Tetragonal HfZr4Zn3 from first principles

The starting structure is a calculated one from the Alexandria database (agm005950379).

PBEsol: plane-wave DFT (our DFT code), gave the structure
PET-OMat-S: machine-learned potential, relaxed for itself

Computing times, on virtual CPUs of a shared AMD EPYC server
Method | k-points | One run
PBEsol (our DFT code) | 11×11×2 | 33 s on 1 CPU
r2SCAN-L (VASP) | 11×11×2 | not given
r2SCAN (GPAW) | 11×11×2 | not given
HSE06 (our DFT code) | 9×9×2 | 40 s on 4 CPUs
PET-OMat-S | n/a | under 1 s on 1 CPU
One run is the wall time to compute the 8-atom cell from scratch, at fixed geometry with those k-points, plus any analysis of its bands, orbitals and charges, which differs between methods.

The resistivity is only the part that phonons cause in a perfect, ordered crystal, by the Boltzmann equation with harmonic phonons and no thermal expansion. In tests, half of 74 compounds measured 1.1 to 2 times r2SCAN's value, or 1.2 to 2.1 times PBEsol's, in part from their defects. A quarter measured more, carbides often several times as much, and a few about a third less than was computed. Spin-orbit coupling is left out, and can matter with Hf: in tests with Ta, W, Re, Ir and Pt, leaving it out put the resistivity 4 to 36% low. The mean over directions is the inverse of the mean conductivity, and is near a polycrystal's value. The k-mesh alone can make changes of about 3% in the density of states, so its trend here is hardly resolved.

The crystal is tetragonal (P4/mmm). Its primitive cell in extended XYZ format, in Å:
8
Lattice="3.1356 0 0 0 3.1356 0 0 0 15.4105" pbc="T T T"
Zn 0 0 7.705
Zn 0 0 4.058
Zn 0 0 11.352
Zr 1.568 1.568 2.179
Zr 1.568 1.568 13.232
Zr 1.568 1.568 5.871
Zr 1.568 1.568 9.54
Hf 0 0 0

At 0 K, PBEsol finds no imaginary vibration in a supercell of 256 atoms.

Property | Method and value
Formation energy (eV/atom) | PBEsol gives −0.212, PET-OMat-S gives −0.213
Volume per atom (Å³) | PBEsol gives 18.94, PET-OMat-S gives 19.76
Resistivity from phonons at 300 K (mean over directions), in μΩ cm | PBEsol gives 45.4
Bulk modulus (GPa) | PBEsol gives 111, PET-OMat-S gives 102

It has no band gap in PBEsol, and the states at the Fermi level are mainly Zr d. It has none in HSE06 either.